Relaxed structures: La2CuO4

In La2CuO4, one O atom in 16 (6-fold site) was replaced by S or Cl. All runs used one cell of 28 atoms, in which the atoms and the lattice relaxed.

La2CuO4 (Cmce), relaxed in r2SCAN+D3(BJ):
{"group": "Cmce", "cell": {"a": 5.298, "b": 13.129, "c": 5.411}, "sites": [["Cu", "4a", 0, 0, 0], ["La", "8f", 0, 0.1389, 0.4901], ["O", "8e", 0.25, 0.0083, 0.75], ["O", "8f", 0, 0.1853, 0.0459]]}

S substituting for O (6-fold site) in La2CuO4 (Cmce), 1 in 16, relaxed in r2SCAN:
28
Lattice="2.7628 -6.5965 -0.0066 5.5252 0.0053 5.54 -5.5524 -0.0053 5.5666" pbc="T T T"
O 1.388 -6.491 1.399
O 3.044 -2.438 2.429
La -0.217 -1.883 2.646
La 2.579 -4.667 2.778
O 0.152 -4.155 2.989
S 1.36 -0.08 4.144
O -1.484 -0.163 4.209
O 2.407 -4.064 5.136
O -2.975 -4.144 5.353
La 0.021 -4.754 5.455
La 5.725 -4.733 5.51
Cu -5.508 -0.037 5.559
Cu -0.095 -0.004 5.649
La 2.899 -1.916 5.659
La -2.709 -1.826 5.653
O -0.312 -2.482 5.902
O 5.313 -2.472 5.851
O -1.341 -6.512 6.852
O 1.363 -6.284 6.937
O 4.089 -6.533 7.002
O 2.96 -2.507 8.014
Cu -2.702 -0.033 8.237
La -0.044 -1.868 8.254
Cu 2.712 0 8.338
La 2.686 -4.811 8.447
O 0.332 -4.066 8.736
O -1.33 -0.166 9.701
O 1.356 -0.082 9.709

S substituting for O (6-fold site) in La2CuO4 (Cmce), 1 in 16, relaxed in PBEsol:
28
Lattice="2.7414 -6.5283 -0.0021 5.4886 0.0041 5.5273 -5.5 -0.0051 5.5382" pbc="T T T"
O 1.384 -6.415 1.4
O 3.034 -2.399 2.409
La -0.21 -1.852 2.625
La 2.553 -4.613 2.774
O 0.146 -4.117 2.981
S 1.35 -0.058 4.123
O -1.459 -0.17 4.193
O 2.365 -4 5.078
O -2.938 -4.107 5.329
La 0.031 -4.704 5.42
La 5.688 -4.687 5.501
Cu -5.458 -0.044 5.533
La 2.871 -1.88 5.649
La -2.68 -1.809 5.627
Cu -0.09 -0.048 5.635
O 5.265 -2.445 5.847
O -0.302 -2.446 5.895
O -1.315 -6.468 6.826
O 1.365 -6.164 6.913
O 4.075 -6.487 6.971
O 2.95 -2.481 7.981
La -0.024 -1.85 8.23
Cu -2.659 -0.074 8.197
Cu 2.707 -0.005 8.309
La 2.68 -4.762 8.436
O 0.365 -4.015 8.743
O -1.314 -0.177 9.669
O 1.357 -0.088 9.672

S substituting for O (6-fold site) in La2CuO4 (Cmce), 1 in 16, relaxed in r2SCAN+D3(BJ):
28
Lattice="2.7413 -6.5807 -0.0063 5.4827 0.0052 5.5153 -5.5099 -0.0059 5.5419" pbc="T T T"
O 1.377 -6.479 1.393
O 3.002 -2.424 2.416
La -0.207 -1.882 2.641
La 2.587 -4.66 2.751
O 0.137 -4.153 2.964
S 1.351 -0.088 4.127
O -1.469 -0.162 4.192
O 2.425 -4.066 5.121
O -2.942 -4.141 5.337
La 0.018 -4.743 5.432
La 5.658 -4.724 5.499
Cu -5.472 -0.035 5.535
La 2.87 -1.912 5.635
La -2.704 -1.823 5.618
Cu -0.096 -0.008 5.623
O 5.298 -2.456 5.818
O -0.287 -2.469 5.864
O -1.338 -6.48 6.83
O 1.351 -6.264 6.905
O 4.061 -6.506 6.967
O 2.91 -2.494 7.997
La -0.034 -1.865 8.222
Cu -2.681 -0.038 8.201
Cu 5.437 -6.577 8.294
La 2.667 -4.8 8.409
O 0.292 -4.069 8.688
O -1.323 -0.169 9.656
O 1.346 -0.082 9.667

Cl substituting for O (6-fold site) in La2CuO4 (Cmce), 1 in 16, relaxed in r2SCAN:
28
Lattice="2.7562 -6.6084 0.0597 5.5847 -0.0225 5.7308 -5.4102 -0.0095 5.5636" pbc="T T T"
Cu 2.734 -6.579 0.074
O 1.404 -6.502 1.515
O 3.142 -2.348 2.347
La 2.754 -4.593 2.695
La -0.242 -1.88 2.661
O 0.308 -4.113 3.041
Cl 1.326 -0.088 4.225
O -1.499 -0.362 4.255
O 4.168 -0.179 4.353
O 2.686 -4.037 5.016
La 0.357 -4.762 5.454
O -2.942 -4.114 5.472
La -2.885 -1.798 5.666
La 5.659 -4.775 5.795
La 2.887 -1.935 5.856
Cu -0.12 -0.528 5.933
O 0.343 -2.484 6.081
O 5.49 -2.469 6.094
O -1.233 -6.453 6.946
O 1.537 -6.03 7.069
O 4.283 -6.547 7.236
O 3.067 -2.654 8.144
Cu -2.517 -0.027 8.26
La 0.122 -1.937 8.496
Cu 2.838 -0.04 8.542
La 2.804 -4.911 8.746
O 0.354 -4.097 9.051
O 1.448 -0.115 9.871

Cl substituting for O (6-fold site) in La2CuO4 (Cmce), 1 in 16, relaxed in PBEsol:
28
Lattice="2.7357 -6.5484 0.0602 5.5448 -0.0223 5.6945 -5.3674 -0.0092 5.5243" pbc="T T T"
O 1.386 -6.44 1.505
O 3.144 -2.316 2.322
La -0.237 -1.847 2.642
La 2.735 -4.55 2.658
O 0.336 -4.068 3.008
O -1.486 -0.363 4.235
Cl 1.312 -0.065 4.2
O 4.123 -0.187 4.327
O 2.663 -4.002 4.967
La 0.376 -4.72 5.395
O -2.935 -4.085 5.463
La -2.883 -1.779 5.629
Cu 8.249 -6.542 5.769
La 5.611 -4.731 5.771
La 2.866 -1.909 5.819
Cu -0.127 -0.543 5.887
O 0.361 -2.47 6.046
O 5.451 -2.435 6.054
O -1.228 -6.413 6.909
O 1.528 -5.972 7.016
O 4.241 -6.495 7.184
O 3.06 -2.629 8.09
Cu -2.494 -0.063 8.203
La 0.13 -1.912 8.439
Cu 2.816 -0.04 8.486
La 2.763 -4.863 8.704
O 0.399 -4.053 9.012
O 1.431 -0.099 9.801

Cl substituting for O (6-fold site) in La2CuO4 (Cmce), 1 in 16, relaxed in r2SCAN+D3(BJ):
28
Lattice="2.7276 -6.5988 0.053 5.5228 -0.0186 5.6964 -5.3632 -0.0079 5.5428" pbc="T T T"
Cu 2.712 -6.575 0.065
O 1.395 -6.493 1.498
O 3.062 -2.338 2.359
La -0.213 -1.875 2.649
La 2.728 -4.594 2.698
O 0.262 -4.119 3.011
O -1.464 -0.343 4.236
Cl 1.32 -0.084 4.209
O 4.131 -0.179 4.32
O 2.659 -4.038 5.011
La 0.296 -4.759 5.434
O -2.879 -4.117 5.439
La -2.828 -1.808 5.633
La 5.594 -4.767 5.761
La 2.857 -1.933 5.816
Cu -0.124 -0.49 5.894
O 0.267 -2.475 6.028
O 5.436 -2.464 6.048
O -1.224 -6.451 6.914
O 1.509 -5.991 7.031
O 4.221 -6.543 7.186
O 3.001 -2.621 8.116
Cu -2.49 -0.042 8.223
La 0.122 -1.928 8.453
Cu 2.811 -0.04 8.494
La 2.784 -4.889 8.687
O 0.312 -4.089 8.996
O 1.437 -0.111 9.827
